Relaxed structures: MgSnIn4S8

In MgSnIn4S8, one In atom in 8 (6-fold site) was replaced by Hg or Pb. All runs used one cell of 28 atoms, in which the atoms and the lattice relaxed.

Hg substituting for In (6-fold site) in MgSnIn4S8 (R3m), 1 in 8, relaxed in r2SCAN:
28
Lattice="3.8731 -6.745 0.0068 -3.9048 -6.7632 0 -3.8947 2.2486 -12.5743" pbc="T T T"
S -5.708 -3.376 -11.869
S -2.054 -3.323 -11.851
S -3.835 -0.132 -11.869
S -3.95 -6.737 -11.724
In -3.908 -4.458 -10.314
In -1.998 -1.15 -10.314
Hg -1.914 -7.912 -10.232
S -3.977 -8.923 -8.85
S -5.827 -5.653 -8.905
S -2.071 -5.62 -8.85
S -3.819 -2.304 -8.82
In -0.071 -4.468 -8.02
Sn -3.924 -6.752 -7.102
Mg -3.878 -2.27 -6.317
S -1.993 -7.867 -5.384
S -0.015 -4.5 -5.419
S -3.902 -4.532 -5.344
S -1.931 -1.118 -5.344
In -1.995 -5.657 -4.013
In 1.973 -5.648 -4.005
In -0.003 -2.207 -4.013
S -2.12 -10.226 -2.466
S -3.897 -6.768 -2.548
S -0.013 -6.578 -2.466
S -1.825 -3.455 -2.448
In -0.054 -8.986 -1.667
Sn -0.033 -4.49 -0.777
Mg -3.86 -6.789 -0.064

Hg substituting for In (6-fold site) in MgSnIn4S8 (R3m), 1 in 8, relaxed in PBEsol:
28
Lattice="3.8512 -6.7136 0.0002 -3.8885 -6.7352 0 -3.864 2.2309 -12.4864" pbc="T T T"
S -5.668 -3.363 -11.778
S -2.029 -3.319 -11.765
S -3.81 -0.145 -11.778
S -3.91 -6.723 -11.623
Hg -1.901 -7.883 -10.181
In -3.876 -4.448 -10.239
In -1.975 -1.154 -10.239
S -3.94 -8.871 -8.78
S -5.791 -5.637 -8.84
S -2.064 -5.623 -8.78
S -3.804 -2.294 -8.774
In -0.073 -4.448 -7.969
Sn -3.916 -6.719 -7.049
Mg -3.861 -2.261 -6.286
S -1.993 -7.829 -5.363
S -0.016 -4.481 -5.379
S -3.886 -4.519 -5.318
S -1.918 -1.11 -5.318
In -1.983 -5.634 -3.99
In 1.96 -5.622 -3.983
In -0.001 -2.201 -3.99
S -2.11 -10.185 -2.456
S -3.878 -6.742 -2.539
S -0.012 -6.55 -2.456
S -1.812 -3.444 -2.442
In -0.052 -8.95 -1.649
Sn -0.027 -4.474 -0.778
Mg -3.837 -6.765 -0.063

Pb substituting for In (6-fold site) in MgSnIn4S8 (R3m), 1 in 8, relaxed in r2SCAN:
28
Lattice="3.9071 -6.7933 -0.0087 -3.9296 -6.8063 0 -3.9006 2.252 -12.6151" pbc="T T T"
S -5.675 -3.503 -12.007
S -3.733 -0.14 -12.007
S -2.034 -3.363 -11.88
S -4.056 -6.733 -11.833
Pb -1.93 -7.961 -10.33
In -3.91 -4.488 -10.338
In -1.998 -1.177 -10.338
S -5.869 -5.687 -8.96
S -4.073 -8.996 -8.772
S -2.105 -5.588 -8.772
S -3.755 -2.369 -8.796
In -0.046 -4.511 -8.019
Sn -3.974 -6.781 -7.101
Mg -3.896 -2.288 -6.305
S -2.011 -7.914 -5.414
S 0.003 -4.539 -5.431
S -3.925 -4.563 -5.342
S -1.94 -1.126 -5.342
In -1.997 -5.698 -4.033
In 2.006 -5.696 -4.03
In 0.007 -2.228 -4.033
S -3.91 -6.817 -2.572
S -2.111 -10.311 -2.506
S 0.015 -6.629 -2.506
S -1.816 -3.489 -2.464
In -0.039 -9.053 -1.725
Sn 0.01 -4.543 -0.816
Mg -3.883 -6.833 -0.093

Pb substituting for In (6-fold site) in MgSnIn4S8 (R3m), 1 in 8, relaxed in PBEsol:
28
Lattice="3.8864 -6.7631 -0.0156 -3.9138 -6.779 0 -3.8703 2.2345 -12.521" pbc="T T T"
S -5.641 -3.496 -11.91
S -3.707 -0.146 -11.91
S -2.011 -3.358 -11.785
S -4.027 -6.713 -11.738
Pb -1.908 -7.937 -10.257
In -3.876 -4.482 -10.263
In -1.97 -1.181 -10.263
S -5.82 -5.678 -8.883
S -4.039 -8.947 -8.689
S -2.099 -5.586 -8.689
S -3.719 -2.372 -8.739
In -0.038 -4.498 -7.967
Sn -3.963 -6.751 -7.045
Mg -3.882 -2.278 -6.266
S -2.013 -7.876 -5.391
S 0.001 -4.52 -5.389
S -3.913 -4.556 -5.321
S -1.925 -1.112 -5.321
In -1.987 -5.675 -4.008
In 1.991 -5.669 -4.005
In 0.007 -2.221 -4.008
S -3.894 -6.791 -2.562
S -2.102 -10.268 -2.497
S 0.014 -6.604 -2.497
S -1.808 -3.476 -2.463
In -0.037 -9.017 -1.718
Sn 0.009 -4.525 -0.816
Mg -3.871 -6.804 -0.088
